Computed properties of Mn3Co3Ni2N2 (Pmmm)

Mn3Co3Ni2N2 was modelled from Mn3Co3Ni2N2 (P-4m2; itself made from Fe3PdN by substitution) by rearranging the Mn and Co atoms into a pattern of space group Pmmm.

Quantum ESPRESSO relaxed the cell in PBEsol, with GBRV 1.5 ultrasoft PBEsol pseudopotentials, cutoffs of 45 Ry for the orbitals and 360 Ry for the density, and Gaussian smearing of 0.1 eV. A copy was also relaxed with the machine-learned potential PET-OMat-S.

Computing times, on virtual CPUs of a shared server
Method | k-points | One run
PBEsol (Quantum ESPRESSO) | 8×8×4 | 5 min on 16 CPUs
PET-OMat-S | n/a | under 1 s on 1 CPU
One run is the wall time to compute the 10-atom cell from scratch, at fixed geometry with those k-points, plus any analysis of its bands, orbitals and charges, which differs between methods.

The density of states is a broadened average over interpolated bands, and can be 20% or more from the value at the Fermi level itself. The formation energy's elemental references include antiferromagnetic fcc Mn. The spins were started parallel, and another order may lie lower.

The crystal is orthorhombic (Pmmm). Its primitive cell in extended XYZ format, in Å:
10
Lattice="3.6502 0 0 0 3.6861 0 0 0 7.497" pbc="T T T"
N 1.825 1.843 1.887
N 1.825 1.843 5.635
Mn 1.825 0 1.887
Mn 1.825 1.843 7.493
Mn 1.825 1.843 3.777
Co 0 1.843 5.635
Co 0 1.843 1.887
Co 1.825 0 5.635
Ni 0 0 0.01
Ni 0 0 3.763

At 0 K, PET-OMat-S finds no imaginary vibration in a supercell of 40 atoms.

Property | Method and value
Formation energy (eV/atom) | PBEsol gives −0.142, PET-OMat-S gives −0.121
Spin moment per atom (μB) | PBEsol gives 1.16
Volume per atom (Å³) | PBEsol gives 10.09, PET-OMat-S gives 10.71
Bulk modulus (GPa) | PET-OMat-S gives 125
Density of states at E_F (states/eV per atom) | PBEsol gives 0.95

It has no band gap in PBEsol, and the states at the Fermi level are mainly Co d and Mn d. Local-orbital PBE in the program CP2K has no result, as it didn't converge within the allowed steps.